Orthorhombic HfZrTi2Si4 from first principles

The starting structure is that of TiSi (Pmm2), with 1/4 of the Ti replaced by Hf and 1/4 of the Ti replaced by Zr in one ordered arrangement.

Method
The geometry is from r2SCAN (VASP, 500 eV cutoff) under symmetry constraints. Values from PBEsol (VASP) and the machine-learned potential MACE-MPA-0 follow a separate relaxation.

Computing times, on virtual CPUs of a shared server
Method | k-points | One run
r2SCAN (VASP) | 9×5×7 | not given
r2SCAN (GPAW) | 9×5×7 | 2.9 min on 6 CPUs
PBEsol (VASP) | 9×5×7 | not given
MS2 (VASP) | 9×5×7 | not given
MACE-MPA-0 | n/a | under 1 s on 1 CPU
One run is the wall time to compute the 8-atom cell from scratch, at fixed geometry with those k-points, plus any analysis of its bands, orbitals and charges, which differs between methods.

A machine-learned potential finds that this structure, once disturbed, distorts and gains at least 269 meV per atom. The density of states is a broadened average over interpolated bands, and can be 20% or more from the value at the Fermi level itself.

Properties
Method | Formation energy (eV/atom) | Volume per atom (Å³) | Density of states at E_F (states/eV per atom)
r2SCAN | −0.530 | 16.43 | 0.41
PBEsol | −0.607 | 16.04 | 0.44
MACE-MPA-0 | −0.533 | 16.31 | n/a

It has no band gap in r2SCAN.

Stability
At 0 K, MACE-MPA-0 finds it unstable against strain.

Structure
The crystal is orthorhombic (Pmm2). Its primitive cell in POSCAR format:
HfZrTi2Si4
1.0
3.6672 0 0
0 7.5136 0
0 0 4.771
Si Ti Zr Hf
4 2 1 1
Direct
0 0.76 0.6127
0 0.24 0.6127
0.5 0.2632 0.9868
0.5 0.7368 0.9868
0 0.5 0.9888
0.5 0 0.6148
0 0 0.1196
0.5 0.5 0.4838